Au3In3N2P2 (P4mm)

Au3In3N2P2 was modelled from Cu3In3N2Bi2 (P4mm; itself made from Ca3NBi by substitution) by replacing Cu by Au, then replacing Bi by P.

VASP relaxed the cell in PBEsol, with PBE PAW potentials (N, P, In_d, Au), a 520 eV cutoff, Gaussian smearing of 0.1 eV. A copy was also relaxed with the machine-learned potential PET-MAD-S 1.6.

Computing times, on virtual CPUs of a shared server
Method | k-points | One run
PBEsol (VASP) | 8×8×3 | 4.2 min on 1 CPU
r2SCAN (VASP) | 8×8×3 | 4 min on 2 CPUs
PET-MAD-S 1.6 | n/a | under 1 s on 1 CPU
One run is the wall time to compute the 10-atom cell from scratch, at fixed geometry with those k-points, plus any analysis of its bands, orbitals and charges, which differs between methods.

A machine-learned potential finds that this structure, once disturbed, distorts and gains at least 223 meV per atom. The density of states is a broadened average over interpolated bands, and can be 20% or more from the value at the Fermi level itself. The formation energy's elemental references include orthorhombic P.

The crystal is tetragonal (P4mm). Its primitive cell in extended XYZ format, in Å:
10
Lattice="4.19 0 0 0 4.19 0 0 0 10.6595" pbc="T T T"
N 2.095 2.095 3.354
N 2.095 2.095 7.48
Au 0 2.095 7.822
Au 2.095 2.095 5.398
Au 2.095 0 7.822
In 0 2.095 2.64
In 2.095 2.095 10.109
In 2.095 0 2.64
P 0 0 0.927
P 0 0 5.107

At 0 K, PET-MAD-S 1.6 finds it unstable, with imaginary vibration at the zone centre (down to 78i cm⁻¹). In PBEsol it is unstable against its elements.

Method | Formation energy (eV/atom) | Volume per atom (Å³) | Density of states at E_F (states/eV per atom)
PBEsol | 0.575 | 18.71 | 0.31
PET-MAD-S 1.6 | 0.567 | 19.32 | n/a

It has no band gap in PBEsol, and the states at the Fermi level are mainly P p and Au d.